Crystal record: RbMgNdHg (F-43m)

This crystal was built from NaMgNdHg (F-43m; itself made from NaLaHg2 by substitution) by replacing Na by Rb.

How was it computed?
We optimised the atoms and lattice with plane-wave PBEsol in VASP, keeping the symmetry. For comparison we relaxed it with the machine-learned potential PET-OMat-S and MS2 (VASP).

Computing times, on virtual CPUs of a shared server
Method | k-points | One run
PBEsol (VASP) | 9×9×9 | 1.9 min on 4 CPUs
MS2 (VASP) | 9×9×9 | 4.1 min on 8 CPUs
PET-OMat-S | n/a | under 1 s on 1 CPU
One run is the wall time to compute the 4-atom cell from scratch, at fixed geometry with those k-points, plus any analysis of its bands, orbitals and charges, which differs between methods.

The density of states is a broadened average over interpolated bands, and can be 20% or more from the value at the Fermi level itself. PBEsol: Without U the 4f levels lie too near the Fermi level. MS2: Without U the 4f levels lie too near the Fermi level. The Fermi velocity is from interpolated bands, which at times puts it 10 to 20% too low. Bulk RbMgNdHg was computed with parallel spins. At its relaxed geometry under PBEsol, one antiparallel start ends about 15 meV per magnetic atom lower, so the moment, gap and stability given are not the ground state's.

Where are the atoms?
The crystal is cubic (F-43m). Its primitive cell in POSCAR format:
RbMgNdHg
1.0
4.028 -2.8482 -2.8482
0 0 -5.6964
4.028 2.8482 -2.8482
Rb Mg Nd Hg
1 1 1 1
Direct
0 0 0
0.75 0.75 0.75
0.5 0.5 0.5
0.25 0.25 0.25

What does the calculation predict?
Property | PBEsol | PET-OMat-S | MS2
Formation energy (eV/atom) | 0.188 | 0.121 | 0.173
Spin moment per atom (μB) | 1.02 | n/a | 1.10
Volume per atom (Å³) | 32.68 | 33.43 | 34.32
Bulk modulus (GPa) | n/a | 22 | n/a
Density of states at E_F (states/eV per atom) | 5.10 | n/a | 2.18
Mean Fermi velocity (10⁵ m/s) | 0.7 | n/a | 1.7

It has no band gap in PBEsol, and the states at the Fermi level are mainly Nd f.

What is known of its stability?
At 0 K, PET-OMat-S finds no imaginary vibration in a supercell of 32 atoms. In PBEsol it is unstable against its elements.